Relaxed structures: Ge3Si11

A uniaxial stress strained Ge3Si11 along [0001]. Positive strain is tensile. Indices refer to the conventional cell of the ordered crystal (R3m). On the cubic axes of the simpler crystal in which Si and Ge aren't told apart, [0001] is of the type <111>. The atoms and the rest of the lattice relaxed, so that the only stress is the imposed one.

Ge3Si11 (R3m), relaxed in revTPSS (VASP):
{"group": "R3m", "cell": {"a": 3.884, "c": 66.559}, "sites": [["Ge", "3a", 0, 0, 0.5013], ["Ge", "3a", 0, 0, 0.7844], ["Ge", "3a", 0, 0, 0.8213], ["Si", "3a", 0, 0, 0.0701], ["Si", "3a", 0, 0, 0.1054], ["Si", "3a", 0, 0, 0.2156], ["Si", "3a", 0, 0, 0.251], ["Si", "3a", 0, 0, 0.3565], ["Si", "3a", 0, 0, 0.3919], ["Si", "3a", 0, 0, 0.5375], ["Si", "3a", 0, 0, 0.6429], ["Si", "3a", 0, 0, 0.6783], ["Si", "3a", 0, 0, 0.9292], ["Si", "3a", 0, 0, 0.9646]]}

Ge3Si11 (R3m), -1% uniaxial strain along [0001], relaxed in PBEsol (Quantum ESPRESSO):
{"group": "R3m", "cell": {"a": 3.883, "c": 65.707}, "sites": [["Ge", "3a", 0, 0, 0.1786], ["Ge", "3a", 0, 0, 0.2156], ["Ge", "3a", 0, 0, 0.4989], ["Si", "3a", 0, 0, 0.0353], ["Si", "3a", 0, 0, 0.0709], ["Si", "3a", 0, 0, 0.3216], ["Si", "3a", 0, 0, 0.3572], ["Si", "3a", 0, 0, 0.4627], ["Si", "3a", 0, 0, 0.6079], ["Si", "3a", 0, 0, 0.6435], ["Si", "3a", 0, 0, 0.749], ["Si", "3a", 0, 0, 0.7846], ["Si", "3a", 0, 0, 0.8943], ["Si", "3a", 0, 0, 0.9298]]}

Ge3Si11 (R3m), -1% uniaxial strain along [0001], relaxed in revTPSS (VASP):
{"group": "R3m", "cell": {"a": 3.891, "c": 65.893}, "sites": [["Ge", "3a", 0, 0, 0.1786], ["Ge", "3a", 0, 0, 0.2157], ["Ge", "3a", 0, 0, 0.4987], ["Si", "3a", 0, 0, 0.0353], ["Si", "3a", 0, 0, 0.0708], ["Si", "3a", 0, 0, 0.3217], ["Si", "3a", 0, 0, 0.3572], ["Si", "3a", 0, 0, 0.4624], ["Si", "3a", 0, 0, 0.608], ["Si", "3a", 0, 0, 0.6436], ["Si", "3a", 0, 0, 0.7489], ["Si", "3a", 0, 0, 0.7845], ["Si", "3a", 0, 0, 0.8945], ["Si", "3a", 0, 0, 0.93]]}

Ge3Si11 (R3m), -0.5% uniaxial strain along [0001], relaxed in PBEsol (Quantum ESPRESSO):
{"group": "R3m", "cell": {"a": 3.879, "c": 66.038}, "sites": [["Ge", "3a", 0, 0, 0.1786], ["Ge", "3a", 0, 0, 0.2155], ["Ge", "3a", 0, 0, 0.4989], ["Si", "3a", 0, 0, 0.0353], ["Si", "3a", 0, 0, 0.0709], ["Si", "3a", 0, 0, 0.3217], ["Si", "3a", 0, 0, 0.3572], ["Si", "3a", 0, 0, 0.4627], ["Si", "3a", 0, 0, 0.608], ["Si", "3a", 0, 0, 0.6435], ["Si", "3a", 0, 0, 0.749], ["Si", "3a", 0, 0, 0.7846], ["Si", "3a", 0, 0, 0.8943], ["Si", "3a", 0, 0, 0.9298]]}

Ge3Si11 (R3m), -0.5% uniaxial strain along [0001], relaxed in revTPSS (VASP):
{"group": "R3m", "cell": {"a": 3.887, "c": 66.226}, "sites": [["Ge", "3a", 0, 0, 0.1786], ["Ge", "3a", 0, 0, 0.2156], ["Ge", "3a", 0, 0, 0.4987], ["Si", "3a", 0, 0, 0.0353], ["Si", "3a", 0, 0, 0.0708], ["Si", "3a", 0, 0, 0.3217], ["Si", "3a", 0, 0, 0.3572], ["Si", "3a", 0, 0, 0.4625], ["Si", "3a", 0, 0, 0.6081], ["Si", "3a", 0, 0, 0.6436], ["Si", "3a", 0, 0, 0.7489], ["Si", "3a", 0, 0, 0.7844], ["Si", "3a", 0, 0, 0.8946], ["Si", "3a", 0, 0, 0.93]]}

Ge3Si11 (R3m), +0.5% uniaxial strain along [0001], relaxed in PBEsol (Quantum ESPRESSO):
{"group": "R3m", "cell": {"a": 3.872, "c": 66.702}, "sites": [["Ge", "3a", 0, 0, 0.5012], ["Ge", "3a", 0, 0, 0.7845], ["Ge", "3a", 0, 0, 0.8213], ["Si", "3a", 0, 0, 0.0703], ["Si", "3a", 0, 0, 0.1056], ["Si", "3a", 0, 0, 0.2155], ["Si", "3a", 0, 0, 0.2509], ["Si", "3a", 0, 0, 0.3566], ["Si", "3a", 0, 0, 0.392], ["Si", "3a", 0, 0, 0.5372], ["Si", "3a", 0, 0, 0.6429], ["Si", "3a", 0, 0, 0.6783], ["Si", "3a", 0, 0, 0.9292], ["Si", "3a", 0, 0, 0.9646]]}

Ge3Si11 (R3m), +0.5% uniaxial strain along [0001], relaxed in revTPSS (VASP):
{"group": "R3m", "cell": {"a": 3.881, "c": 66.891}, "sites": [["Ge", "3a", 0, 0, 0.5014], ["Ge", "3a", 0, 0, 0.7844], ["Ge", "3a", 0, 0, 0.8213], ["Si", "3a", 0, 0, 0.0701], ["Si", "3a", 0, 0, 0.1053], ["Si", "3a", 0, 0, 0.2157], ["Si", "3a", 0, 0, 0.251], ["Si", "3a", 0, 0, 0.3565], ["Si", "3a", 0, 0, 0.3918], ["Si", "3a", 0, 0, 0.5375], ["Si", "3a", 0, 0, 0.6429], ["Si", "3a", 0, 0, 0.6782], ["Si", "3a", 0, 0, 0.9293], ["Si", "3a", 0, 0, 0.9646]]}

Ge3Si11 (R3m), +1% uniaxial strain along [0001], relaxed in PBEsol (Quantum ESPRESSO):
{"group": "R3m", "cell": {"a": 3.869, "c": 67.034}, "sites": [["Ge", "3a", 0, 0, 0.1787], ["Ge", "3a", 0, 0, 0.2154], ["Ge", "3a", 0, 0, 0.4988], ["Si", "3a", 0, 0, 0.0355], ["Si", "3a", 0, 0, 0.0708], ["Si", "3a", 0, 0, 0.3218], ["Si", "3a", 0, 0, 0.3571], ["Si", "3a", 0, 0, 0.4628], ["Si", "3a", 0, 0, 0.6081], ["Si", "3a", 0, 0, 0.6434], ["Si", "3a", 0, 0, 0.7492], ["Si", "3a", 0, 0, 0.7845], ["Si", "3a", 0, 0, 0.8945], ["Si", "3a", 0, 0, 0.9297]]}

Ge3Si11 (R3m), +1% uniaxial strain along [0001], relaxed in revTPSS (VASP):
{"group": "R3m", "cell": {"a": 3.877, "c": 67.224}, "sites": [["Ge", "3a", 0, 0, 0.1787], ["Ge", "3a", 0, 0, 0.2155], ["Ge", "3a", 0, 0, 0.4986], ["Si", "3a", 0, 0, 0.0354], ["Si", "3a", 0, 0, 0.0707], ["Si", "3a", 0, 0, 0.3218], ["Si", "3a", 0, 0, 0.3571], ["Si", "3a", 0, 0, 0.4626], ["Si", "3a", 0, 0, 0.6082], ["Si", "3a", 0, 0, 0.6435], ["Si", "3a", 0, 0, 0.749], ["Si", "3a", 0, 0, 0.7843], ["Si", "3a", 0, 0, 0.8947], ["Si", "3a", 0, 0, 0.9299]]}

Ge3Si11 (R3m), +1% uniaxial strain along [0001], other dimensions held, relaxed in PBEsol (Quantum ESPRESSO):
{"group": "R3m", "cell": {"a": 3.875, "c": 67.034}, "sites": [["Ge", "3a", 0, 0, 0.1787], ["Ge", "3a", 0, 0, 0.2154], ["Ge", "3a", 0, 0, 0.4988], ["Si", "3a", 0, 0, 0.0354], ["Si", "3a", 0, 0, 0.0708], ["Si", "3a", 0, 0, 0.3218], ["Si", "3a", 0, 0, 0.3571], ["Si", "3a", 0, 0, 0.4628], ["Si", "3a", 0, 0, 0.6081], ["Si", "3a", 0, 0, 0.6434], ["Si", "3a", 0, 0, 0.7491], ["Si", "3a", 0, 0, 0.7845], ["Si", "3a", 0, 0, 0.8945], ["Si", "3a", 0, 0, 0.9297]]}

Ge3Si11 (R3m), +1% uniaxial strain along [0001], other dimensions held, relaxed in revTPSS (VASP):
{"group": "R3m", "cell": {"a": 3.884, "c": 67.224}, "sites": [["Ge", "3a", 0, 0, 0.1787], ["Ge", "3a", 0, 0, 0.2156], ["Ge", "3a", 0, 0, 0.4986], ["Si", "3a", 0, 0, 0.0354], ["Si", "3a", 0, 0, 0.0707], ["Si", "3a", 0, 0, 0.3218], ["Si", "3a", 0, 0, 0.3571], ["Si", "3a", 0, 0, 0.4626], ["Si", "3a", 0, 0, 0.6082], ["Si", "3a", 0, 0, 0.6435], ["Si", "3a", 0, 0, 0.749], ["Si", "3a", 0, 0, 0.7843], ["Si", "3a", 0, 0, 0.8947], ["Si", "3a", 0, 0, 0.9299]]}
